Relaxed structures: WSnS4

In WSnS4, every Sn atom was replaced by Zr, Hf or Pt. Each began in the structure of WSnS4, and the atoms and the lattice relaxed within its symmetry.

WSnS4 (I-4), unstable to distortion according to a learned potential, relaxed in PBEsol (SIESTA):
{"group": "I-4", "cell": {"a": 5.57, "c": 10.536}, "sites": [["S", "8g", 0.1789, 0.7261, 0.8827], ["Sn", "2c", 0, 0.5, 0.25], ["W", "2a", 0, 0, 0]]}

WZrS4 (I-4), relaxed in PBEsol (SIESTA):
{"group": "I-4", "cell": {"a": 5.295, "c": 9.665}, "sites": [["S", "8g", 0.2154, 0.2805, 0.6238], ["W", "2a", 0, 0, 0], ["Zr", "2c", 0, 0.5, 0.25]]}

WHfS4 (I-4), relaxed in PBEsol (SIESTA):
{"group": "I-4", "cell": {"a": 5.239, "c": 9.733}, "sites": [["Hf", "2c", 0, 0.5, 0.25], ["S", "8g", 0.2151, 0.2728, 0.6231], ["W", "2a", 0, 0, 0]]}

WPtS4 (I-4), unstable to distortion according to a learned potential, relaxed in PBE (VASP):
{"group": "I-4", "cell": {"a": 6.54, "c": 7.718}, "sites": [["Pt", "2c", 0, 0.5, 0.25], ["S", "8g", 0.1845, 0.213, 0.1631], ["W", "2a", 0, 0, 0]]}
